Relaxed structures: VGe2

The crystal structure of VGe2 was changed from Fddd to MoSi2 type or AlB2 type. The composition was held, and the atoms and the lattice relaxed within each structure's symmetry.

VGe2 (Fddd), relaxed in r2SCAN (VASP):
{"group": "Fddd", "origin": 2, "cell": {"a": 4.788, "b": 8.482, "c": 8.576}, "sites": [["Ge", "16f", 0.125, 0.289, 0.125], ["V", "8b", 0.125, 0.125, 0.625]]}

VGe2 (Fddd), relaxed in OFR2 (VASP):
{"group": "Fddd", "origin": 2, "cell": {"a": 4.78, "b": 8.439, "c": 8.549}, "sites": [["Ge", "16f", 0.125, 0.2898, 0.125], ["V", "8b", 0.125, 0.125, 0.625]]}
